Relaxed structures: MgSc2In

One point defect at a time was put into MgSc2In: Mg vacancy; Mg-on-Sc antisite. The perfect cell has 32 atoms. Its lattice was held, and the atoms relaxed.

MgSc2In (Fm-3m), relaxed in r2SCAN+D3(BJ)-ATM:
{"group": "Fm-3m", "cell": {"a": 7.061}, "sites": [["In", "4b", 0, 0, 0.5], ["Mg", "4a", 0, 0, 0], ["Sc", "8c", 0.25, 0.25, 0.25]]}

A neutral Mg vacancy in MgSc2In (Fm-3m), 32-atom cell, relaxed in r2SCAN:
{"group": "Fm-3m", "cell": {"a": 14.192}, "sites": [["In", "8c", 0.25, 0.25, 0.25], ["In", "24e", 0, 0, 0.2526], ["Mg", "4b", 0, 0, 0.5], ["Mg", "24d", 0, 0.25, 0.25], ["Sc", "32f", 0.1206, 0.1206, 0.1206], ["Sc", "32f", 0.1263, 0.1263, 0.3737]]}

A neutral Mg vacancy in MgSc2In (Fm-3m), 32-atom cell, relaxed in PBEsol:
{"group": "Fm-3m", "cell": {"a": 14.052}, "sites": [["In", "8c", 0.25, 0.25, 0.25], ["In", "24e", 0, 0, 0.2533], ["Mg", "4b", 0, 0, 0.5], ["Mg", "24d", 0, 0.25, 0.25], ["Sc", "32f", 0.1201, 0.1201, 0.1201], ["Sc", "32f", 0.1265, 0.1265, 0.3735]]}

A neutral Mg vacancy in MgSc2In (Fm-3m), 32-atom cell, relaxed in r2SCAN+D3(BJ)-ATM:
{"group": "Fm-3m", "cell": {"a": 14.123}, "sites": [["In", "8c", 0.25, 0.25, 0.25], ["In", "24e", 0, 0, 0.2528], ["Mg", "4b", 0, 0, 0.5], ["Mg", "24d", 0, 0.25, 0.25], ["Sc", "32f", 0.1204, 0.1204, 0.1204], ["Sc", "32f", 0.1264, 0.1264, 0.3736]]}

A neutral Mg-on-Sc antisite in MgSc2In (Fm-3m), 32-atom cell, relaxed in r2SCAN:
{"group": "F-43m", "cell": {"a": 14.192}, "sites": [["In", "16e", 0.1243, 0.1243, 0.3757], ["In", "16e", 0.1248, 0.1248, 0.8752], ["Mg", "4a", 0, 0, 0], ["Mg", "16e", 0.1243, 0.1243, 0.6243], ["Mg", "16e", 0.1246, 0.1246, 0.1246], ["Sc", "4b", 0, 0, 0.5], ["Sc", "4c", 0.25, 0.25, 0.25], ["Sc", "4d", 0.25, 0.25, 0.75], ["Sc", "24f", 0, 0, 0.2478], ["Sc", "24g", 0.0005, 0.25, 0.25]]}

A neutral Mg-on-Sc antisite in MgSc2In (Fm-3m), 32-atom cell, relaxed in PBEsol:
{"group": "F-43m", "cell": {"a": 14.052}, "sites": [["In", "16e", 0.1243, 0.1243, 0.3757], ["In", "16e", 0.1249, 0.1249, 0.8751], ["Mg", "4a", 0, 0, 0], ["Mg", "16e", 0.1244, 0.1244, 0.6244], ["Mg", "16e", 0.1248, 0.1248, 0.1248], ["Sc", "4b", 0, 0, 0.5], ["Sc", "4c", 0.25, 0.25, 0.25], ["Sc", "4d", 0.25, 0.25, 0.75], ["Sc", "24f", 0, 0, 0.2479], ["Sc", "24g", 0.0007, 0.25, 0.25]]}

A neutral Mg-on-Sc antisite in MgSc2In (Fm-3m), 32-atom cell, relaxed in r2SCAN+D3(BJ)-ATM:
{"group": "F-43m", "cell": {"a": 14.123}, "sites": [["In", "16e", 0.1243, 0.1243, 0.3757], ["In", "16e", 0.1247, 0.1247, 0.8753], ["Mg", "4a", 0, 0, 0], ["Mg", "16e", 0.1243, 0.1243, 0.6243], ["Mg", "16e", 0.1246, 0.1246, 0.1246], ["Sc", "4b", 0, 0, 0.5], ["Sc", "4c", 0.25, 0.25, 0.25], ["Sc", "4d", 0.25, 0.25, 0.75], ["Sc", "24f", 0, 0, 0.2478], ["Sc", "24g", 0.0005, 0.25, 0.25]]}
